Relaxed structures: Cs2WBr6

Films of Cs2WBr6 were cut with (110) or (111) faces. Each has the bulk's composition, and bare surfaces. The in-plane lattice was held at the bulk's, and all atoms relaxed.

Cs2WBr6 (Fm-3m), relaxed in AM05 (SIESTA):
{"group": "Fm-3m", "cell": {"a": 10.756}, "sites": [["Br", "24e", 0, 0, 0.2347], ["Cs", "8c", 0.25, 0.25, 0.25], ["W", "4a", 0, 0, 0]]}

The (110) surface of Cs2WBr6 (Fm-3m), 11.2 Å film, relaxed in r2SCAN (our DFT code):
27
Lattice="7.6157 0 0 0 10.7702 0 0 0 24.0141" pbc="T T F"
Br 2.003 5.385 6.452
Br 5.613 5.385 6.452
Br 3.808 2.847 8.217
W 3.808 5.385 8.198
Br 3.808 7.924 8.217
Cs 0 2.825 8.308
Cs 0 7.946 8.308
Br 2.032 5.385 10.034
Br 5.584 5.385 10.034
Br 1.791 0 10.199
Br 5.825 0 10.199
W 0 0 12.007
Br 0 2.541 12.007
Cs 3.808 2.673 12.007
Cs 3.808 8.097 12.007
Br 0 8.229 12.007
Br 1.791 0 13.816
Br 5.825 0 13.816
Br 2.032 5.385 13.98
Br 5.584 5.385 13.98
Cs 0 2.825 15.707
Cs 0 7.946 15.707
Br 3.808 2.847 15.797
W 3.808 5.385 15.816
Br 3.808 7.924 15.797
Br 2.003 5.385 17.562
Br 5.613 5.385 17.562

The (110) surface of Cs2WBr6 (Fm-3m), 11.2 Å film, relaxed in PBEsol (our DFT code):
27
Lattice="7.4612 0 0 0 10.5518 0 0 0 24.0141" pbc="T T F"
Br 1.936 5.276 6.55
Br 5.526 5.276 6.55
Br 3.731 2.757 8.295
W 3.731 5.276 8.291
Br 3.731 7.795 8.295
Cs 0 2.77 8.379
Cs 0 7.782 8.379
Br 1.967 5.276 10.106
Br 5.494 5.276 10.106
Br 1.776 0 10.211
Br 5.685 0 10.211
W 0 0 12.007
Br 0 2.523 12.007
Cs 3.731 2.614 12.007
Cs 3.731 7.938 12.007
Br 0 8.029 12.007
Br 1.776 0 13.803
Br 5.685 0 13.803
Br 1.967 5.276 13.908
Br 5.494 5.276 13.908
Cs 0 2.77 15.635
Cs 0 7.782 15.635
Br 3.731 2.757 15.719
W 3.731 5.276 15.723
Br 3.731 7.795 15.719
Br 1.936 5.276 17.464
Br 5.526 5.276 17.464

The (110) surface of Cs2WBr6 (Fm-3m), 11.2 Å film, relaxed in AM05 (SIESTA):
27
Lattice="7.6083 0 0 0 10.7598 0 0 0 24.0141" pbc="T T F"
Br 2.004 5.38 6.489
Br 5.604 5.38 6.489
Br 3.804 2.855 8.237
W 3.804 5.38 8.228
Br 3.804 7.905 8.237
Cs 0 2.853 8.349
Cs 0 7.907 8.349
Br 2.037 5.38 10.056
Br 5.571 5.38 10.056
Br 1.779 0 10.204
Br 5.83 0 10.204
W 0 0 12.007
Br 0 2.532 12.007
Cs 3.804 2.658 12.007
Cs 3.804 8.101 12.007
Br 0 8.228 12.007
Br 1.779 0 13.811
Br 5.83 0 13.811
Br 2.037 5.38 13.958
Br 5.571 5.38 13.958
Cs 0 2.853 15.665
Cs 0 7.907 15.665
Br 3.804 2.855 15.777
W 3.804 5.38 15.786
Br 3.804 7.905 15.777
Br 2.004 5.38 17.526
Br 5.604 5.38 17.526

The (111) surface of Cs2WBr6 (Fm-3m), 12.2 Å film, relaxed in AM05 (SIESTA):
18
Lattice="7.6083 0 0 -3.8042 6.589 0 0 0 22.1247" pbc="T T F"
Br 3.804 0.133 6.499
Br 2.017 3.228 6.499
Br 5.591 3.228 6.499
Cs 0 0 6.571
W 3.804 2.196 7.952
Br 2.022 1.167 9.422
Br 5.586 1.167 9.422
Br 3.804 4.254 9.422
Cs 0 4.393 9.48
Cs 3.804 2.196 12.644
Br 0 2.335 12.703
Br -1.782 5.422 12.703
Br 1.782 5.422 12.703
W 0 4.393 14.172
Cs 0 0 15.553
Br -1.787 3.361 15.626
Br 1.787 3.361 15.626
Br 0 6.456 15.626
